Orthorhombic LaInOTe2 from first principles

This crystal was derived from LaGaOSe2 (Pca21) by replacing Se by Te, then replacing Ga by In.

We optimised the atoms and lattice with plane-wave PBEsol in our DFT code, keeping the symmetry. We then ran G0W0@PBE (VASP) and the hybrid r2SCANh (VASP) on the result. For comparison we relaxed it with r2SCAN (our DFT code).

Computing times, on virtual CPUs of a shared Intel Xeon server
Method | k-points | One run
PBEsol (our DFT code) | 5×3×5 | 2.8 min on 4 CPUs
r2SCAN (our DFT code) | 5×3×5 | 2 min on 4 CPUs
r2SCANh (VASP) | 3×2×3 | not given
HSE06 (our DFT code) | 5×3×5 | 2.3 min on 16 CPUs
G0W0@PBE (VASP) | 2×1×2 | not given
One run is the wall time to compute the 20-atom cell from scratch, at fixed geometry with those k-points, plus any analysis of its bands, orbitals and charges, which differs between methods.

The G0W0@PBE gap is rough, as its basis and k-mesh aren't fully converged. Spin-orbit coupling is left out of the properties listed below, though the crystal holds Te. r2SCANh is a global hybrid on r2SCAN.

Orthorhombic, Aem2 (No. 39), with a = 14.314 Å, b = 6.015 Å, c = 6.029 Å
O 4a (0, 0, 0.490)
In 4c (0.3888, 1/4, 0.201)
Te 4c (0.1981, 1/4, 0.242), 4c (0.5908, 1/4, 0.215)
La 4c (0.0792, 1/4, 0.741)

La has 4 O at 2.41 to 2.42 Å; In has 6 Te at 2.74 to 3.11 Å.

Band gap (eV): PBEsol gives 0.21, G0W0@PBE gives 0.56, r2SCAN gives 0.54, r2SCANh gives 0.81
Formation energy (eV/atom): PBEsol gives −1.600, r2SCAN gives −1.804
Volume per atom (Å³): PBEsol gives 25.96, r2SCAN gives 26.95
Harmonic-mean electron mass (m_e): r2SCAN gives 0.700
Harmonic-mean hole mass (m_e): r2SCAN gives 0.45

The PBEsol gap is so narrow that the bands may be crossed or inverted. The hybrid HSE06 in our DFT code disagrees on the harmonic-mean electron mass, giving 1.529 m_e. The machine-learned potential MACE-MPA-0 has no result, as it relaxes the crystal to another structure.

At 0 K, PBEsol finds a vibration that is very soft or unstable.